Relaxed structures: CaGe2O5

In CaGe2O5, one Ge atom in 8 (4-fold site) was replaced by B, In or Bi. All runs used one cell of 32 atoms, in which the atoms and the lattice relaxed.

CaGe2O5 (C2/c), relaxed in r2SCANh:
{"group": "C2/c", "cell": {"a": 6.542, "b": 8.761, "c": 6.87, "beta": 113.23}, "sites": [["Ca", "4e", 0, 0.3288, 0.75], ["Ge", "4a", 0, 0, 0], ["Ge", "4e", 0, 0.3149, 0.25], ["O", "4e", 0, 0.0682, 0.75], ["O", "8f", 0.1049, 0.2018, 0.1018], ["O", "8f", 0.1939, 0.4397, 0.4257]]}

B substituting for Ge (4-fold site) in CaGe2O5 (C2/c), 1 in 8, spin-polarized, relaxed in r2SCAN:
32
Lattice="-6.4729 0 0.0157 0.5435 -4.3295 6.3006 0.5435 4.3295 6.3006" pbc="T T T"
O -0.541 -0.597 1.593
O -3.098 -0.543 2.709
Ge -1.309 -0.011 3.117
O -0.924 -1.757 3.793
O -6.1 0.719 3.865
O -4.365 2.484 3.879
Ge -2.02 -2.762 4.731
Ca -5.256 -1.37 4.739
O -2.02 0.558 4.731
B -5.256 1.689 4.739
Ca -2.02 2.826 4.731
O -4.413 0.719 5.613
O 0.325 2.484 5.584
O -3.115 -1.757 5.67
O -1.222 -3.879 5.832
Ge -2.731 -0.011 6.345
Ge -5.868 4.268 6.261
O -0.942 -0.543 6.753
O -4.056 3.85 6.754
O -5.525 -2.575 6.962
O -2.232 1.726 6.956
Ca -0.048 1.463 7.773
Ge -0.151 -1.62 7.89
O -3.499 -0.597 7.87
Ge -3.345 2.71 7.874
Ca -3.448 -2.866 7.99
O -1.264 -2.604 8.808
O -4.444 1.754 8.817
O 0.56 -0.48 9.009
Ge -4.101 -0.061 9.518
O -2.274 0.45 9.931
O -4.713 0.661 11.04

B substituting for Ge (4-fold site) in CaGe2O5 (C2/c), 1 in 8, spin-polarized, relaxed in PBEsol:
32
Lattice="-6.4861 0 0.0274 0.5332 -4.3305 6.2979 0.5332 4.3305 6.2979" pbc="T T T"
O -0.54 -0.612 1.599
O -3.115 -0.536 2.724
Ge -1.313 -0.007 3.132
O -0.917 -1.765 3.792
O -6.086 0.721 3.852
O -4.37 2.479 3.894
Ge -2.032 -2.762 4.734
Ca -5.275 -1.364 4.747
O -2.032 0.571 4.734
B -5.275 1.676 4.747
Ca -2.032 2.821 4.734
O -4.464 0.721 5.642
O 0.306 2.479 5.574
O -3.148 -1.765 5.675
O -1.243 -3.893 5.843
Ge -2.752 -0.007 6.335
Ge -5.893 4.269 6.27
O -0.95 -0.536 6.743
O -4.07 3.864 6.752
O -5.538 -2.571 6.966
O -2.238 1.733 6.953
Ca -0.057 1.459 7.761
Ge -0.165 -1.622 7.888
O -3.525 -0.612 7.868
Ge -3.366 2.709 7.877
Ca -3.474 -2.871 8.005
O -1.293 -2.598 8.813
O -4.479 1.759 8.827
O 0.538 -0.467 9.013
Ge -4.124 -0.061 9.523
O -2.288 0.437 9.923
O -4.742 0.681 11.045

B substituting for Ge (4-fold site) in CaGe2O5 (C2/c), 1 in 8, spin-polarized, relaxed in HSE06:
32
Lattice="-6.4905 0 0.0736 0.4887 -4.32 6.3141 0.4887 4.32 6.3141" pbc="T T T"
O -0.56 -0.607 1.565
O -3.075 -0.528 2.74
Ge -1.263 -0.006 3.099
O -0.962 -1.741 3.816
O -6.14 0.68 3.92
O -4.412 2.473 3.957
Ge -2.067 -2.725 4.763
Ca -5.313 -1.382 4.8
O -2.067 0.541 4.763
B -5.313 1.657 4.8
Ca -2.067 2.846 4.763
O 0.277 2.473 5.57
O -3.173 -1.741 5.711
O -4.485 0.68 5.68
O -1.255 -3.86 5.826
Ge -5.935 4.252 6.315
Ge -2.872 -0.006 6.427
O -1.06 -0.528 6.786
O -4.14 3.855 6.853
O -5.623 -2.561 7.028
O -2.324 1.722 6.997
Ca -0.086 1.458 7.737
Ge -0.237 -1.61 7.893
Ge -3.409 2.71 7.947
O -3.575 -0.607 7.962
Ca -3.561 -2.862 8.103
O -1.322 -2.598 8.843
O -4.513 1.759 8.885
O 0.494 -0.465 8.987
Ge -4.202 -0.068 9.599
O -2.391 0.46 10.014
O -4.824 0.648 11.114

In substituting for Ge (4-fold site) in CaGe2O5 (C2/c), 1 in 8, spin-polarized, relaxed in r2SCAN:
32
Lattice="-6.6366 0 0.0914 0.4844 -4.4527 6.3954 0.4844 4.4527 6.3954" pbc="T T T"
O -0.73 -0.562 1.639
O -3.215 -0.512 2.722
Ge -1.433 -0.01 3.251
O -6.269 0.301 3.68
O -1.047 -1.821 3.862
Ge -2.125 -2.791 4.831
O -2.125 0.622 4.831
Ca -2.125 2.953 4.831
Ca -5.444 -1.591 4.877
In -5.444 1.708 4.877
O -3.204 -1.821 5.799
O -0.07 2.761 5.9
O -1.338 -3.874 5.957
O -4.618 0.301 6.073
Ge 0.457 -4.441 6.39
Ge -2.818 -0.01 6.411
O -1.035 -0.512 6.94
O -4.385 3.916 6.983
O -5.754 -2.658 7.13
O -2.483 1.814 7.075
Ca -3.498 -2.901 8.019
Ge -0.206 -1.656 7.999
O -3.521 -0.562 8.022
Ca -0.268 1.552 8.038
Ge -3.561 2.796 8.058
O -1.283 -2.638 8.982
O -4.649 1.795 9.018
O 0.619 -0.536 9.074
Ge -4.223 0.012 9.667
O -2.429 0.579 10.1
O -3.696 -1.692 10.157
O -4.959 0.574 11.272

In substituting for Ge (4-fold site) in CaGe2O5 (C2/c), 1 in 8, spin-polarized, relaxed in PBEsol:
32
Lattice="-6.6422 0 0.1013 0.4753 -4.4556 6.3961 0.4753 4.4556 6.3961" pbc="T T T"
O -0.726 -0.581 1.643
O -3.232 -0.499 2.737
Ge -1.436 -0.009 3.253
O -6.271 0.292 3.692
O -1.042 -1.828 3.862
Ge -2.134 -2.795 4.835
O -2.134 0.642 4.835
Ca -2.134 2.956 4.835
Ca -5.455 -1.589 4.886
In -5.455 1.712 4.886
O -3.227 -1.828 5.808
O -0.087 2.753 5.905
O -1.359 -3.891 5.973
O -4.64 0.292 6.079
Ge 0.448 -4.445 6.392
Ge -2.832 -0.009 6.417
O -1.037 -0.499 6.933
O -4.386 3.932 6.978
O -5.757 -2.654 7.137
O -2.484 1.82 7.078
Ca -3.512 -2.903 8.025
Ge -0.218 -1.657 8
O -3.543 -0.581 8.027
Ca -0.282 1.552 8.042
Ge -3.575 2.799 8.066
O -1.309 -2.636 8.988
O -4.678 1.802 9.03
O 0.593 -0.524 9.088
Ge -4.242 0.011 9.674
O -2.434 0.565 10.093
O -3.706 -1.703 10.162
O -4.98 0.592 11.282

In substituting for Ge (4-fold site) in CaGe2O5 (C2/c), 1 in 8, spin-polarized, relaxed in r2SCANh:
32
Lattice="-6.6211 0 0.094 0.4806 -4.4392 6.3749 0.4806 4.4392 6.3749" pbc="T T T"
O -0.724 -0.552 1.639
O -3.204 -0.515 2.71
Ge -1.434 -0.011 3.241
O -6.255 0.301 3.671
O -1.051 -1.813 3.852
Ge -2.122 -2.783 4.816
O -2.122 0.614 4.816
Ca -2.122 2.943 4.816
Ca -5.433 -1.591 4.863
In -5.433 1.706 4.863
O -3.194 -1.813 5.781
O -1.331 -3.858 5.935
O -0.07 2.755 5.882
O -4.611 0.301 6.056
Ge 0.454 -4.427 6.371
Ge -2.811 -0.011 6.392
O -1.041 -0.515 6.923
O -4.382 3.901 6.965
O -5.747 -2.651 7.112
O -2.486 1.806 7.053
Ca -3.493 -2.889 7.996
Ge -0.208 -1.652 7.974
O -3.521 -0.552 7.994
Ca -0.271 1.55 8.012
Ge -3.556 2.787 8.034
O -1.279 -2.633 8.955
O 0.617 -0.538 9.042
O -4.638 1.788 8.99
Ge -4.218 0.013 9.637
O -3.695 -1.685 10.126
O -2.433 0.581 10.073
O -4.952 0.566 11.238

In substituting for Ge (4-fold site) in CaGe2O5 (C2/c), 1 in 8, spin-polarized, relaxed in HSE06:
32
Lattice="-6.6712 0 0.1168 0.4624 -4.4479 6.3882 0.4624 4.4479 6.3882" pbc="T T T"
O -0.731 -0.546 1.651
O -3.227 -0.505 2.71
Ge -1.458 -0.013 3.255
O -6.326 0.291 3.723
O -1.084 -1.824 3.861
Ge -2.155 -2.793 4.835
O -2.155 0.61 4.835
Ca -2.155 2.938 4.835
Ca -5.49 -1.607 4.893
In -5.49 1.713 4.893
O -3.226 -1.824 5.809
O -1.349 -3.879 5.936
O -0.08 2.754 5.897
O -4.655 0.291 6.064
Ge 0.436 -4.436 6.384
Ge -2.851 -0.013 6.415
O -1.083 -0.505 6.96
O -4.449 3.919 7.013
O -5.827 -2.651 7.146
O -2.538 1.817 7.074
Ca -3.55 -2.882 8.029
Ge -0.238 -1.652 7.994
O -3.579 -0.546 8.019
Ca -0.298 1.566 8.029
Ge -3.609 2.796 8.064
O -1.31 -2.631 8.984
O 0.601 -0.529 9.045
O -4.692 1.797 9.029
Ge -4.283 0.012 9.674
O -2.498 0.569 10.122
O -3.767 -1.694 10.161
O -5.028 0.562 11.282

Bi substituting for Ge (4-fold site) in CaGe2O5 (C2/c), 1 in 8, spin-polarized, relaxed in r2SCAN:
32
Lattice="-6.6528 0 0.0365 0.5387 -4.4644 6.4381 0.5387 4.4644 6.4381" pbc="T T T"
Ge -0.058 0.026 0.047
O -0.817 -0.58 1.617
O -3.255 -0.501 2.744
Ge -1.423 -0.005 3.229
O -6.253 0.272 3.639
O -1.017 -1.81 3.874
Ge -2.091 -2.782 4.842
O -2.091 0.632 4.842
Ca -2.091 2.985 4.842
Ca -5.417 -1.649 4.86
Bi -5.417 1.686 4.86
O -3.164 -1.81 5.811
O -1.303 -3.856 5.976
O -0.097 2.765 5.988
O -4.581 0.272 6.082
Ge -2.759 -0.005 6.456
O -0.926 -0.501 6.94
O -4.363 3.904 6.987
O -5.7 -2.672 7.121
O -2.455 1.831 7.095
Ca -3.384 -2.894 7.976
Ge -0.126 -1.638 8.032
O -3.364 -0.58 8.067
Ca -0.259 1.571 8.147
Ge -3.517 2.827 8.09
O -1.188 -2.633 9.028
O -4.596 1.792 9.038
O 0.72 -0.561 9.136
Ge -4.124 0.026 9.637
O -3.546 -1.7 10.134
O -2.339 0.608 10.146
O -4.878 0.516 11.299

Bi substituting for Ge (4-fold site) in CaGe2O5 (C2/c), 1 in 8, spin-polarized, relaxed in PBEsol:
32
Lattice="-6.6548 0 0.0437 0.5319 -4.4687 6.4395 0.5319 4.4687 6.4395" pbc="T T T"
Ge -0.055 0.026 0.043
O -0.812 -0.606 1.617
O -3.268 -0.49 2.755
Ge -1.428 -0.005 3.23
O -6.25 0.27 3.622
O -1.006 -1.814 3.877
Ge -2.097 -2.785 4.846
O -2.097 0.653 4.846
Ca -2.097 2.992 4.846
Ca -5.424 -1.641 4.868
Bi -5.424 1.685 4.868
O -3.187 -1.814 5.815
O -1.325 -3.87 5.996
O -0.11 2.765 5.989
O -4.598 0.27 6.113
Ge -2.765 -0.005 6.462
O -0.925 -0.49 6.937
O -4.355 3.911 6.969
O -5.696 -2.67 7.127
O -2.444 1.832 7.103
Ca -3.396 -2.901 7.98
Ge -0.136 -1.642 8.037
O -3.381 -0.606 8.075
Ge -3.525 2.827 8.094
Ca -0.265 1.568 8.151
O -1.217 -2.636 9.029
O -4.62 1.798 9.048
O 0.693 -0.557 9.162
Ge -4.138 0.026 9.649
O -3.551 -1.704 10.143
O -2.337 0.599 10.135
O -4.892 0.545 11.307

Bi substituting for Ge (4-fold site) in CaGe2O5 (C2/c), 1 in 8, spin-polarized, relaxed in r2SCANh:
32
Lattice="-6.6393 0 0.0408 0.5334 -4.4472 6.4203 0.5334 4.4472 6.4203" pbc="T T T"
Ge -0.058 0.025 0.049
O -0.814 -0.568 1.616
O -3.243 -0.5 2.733
Ge -1.422 -0.005 3.222
O -6.25 0.275 3.652
O -1.024 -1.803 3.863
Ge -2.09 -2.771 4.83
O -2.09 0.622 4.83
Ca -2.09 2.969 4.83
Ca -5.409 -1.647 4.851
Bi -5.409 1.685 4.851
O -3.156 -1.803 5.798
O -1.296 -3.842 5.951
O -4.569 0.275 6.05
O -0.098 2.748 5.976
Ge -2.757 -0.005 6.439
O -0.936 -0.5 6.928
O -4.367 3.889 6.981
O -5.699 -2.662 7.104
O -2.461 1.825 7.076
Ca -3.383 -2.878 7.957
Ge -0.131 -1.631 8.01
O -3.366 -0.568 8.045
Ca -0.263 1.569 8.124
Ge -3.515 2.816 8.072
O -1.185 -2.622 9.005
O -4.586 1.786 9.018
O 0.721 -0.559 9.1
Ge -4.121 0.025 9.612
O -3.548 -1.699 10.105
O -2.351 0.605 10.13
O -4.876 0.5 11.271
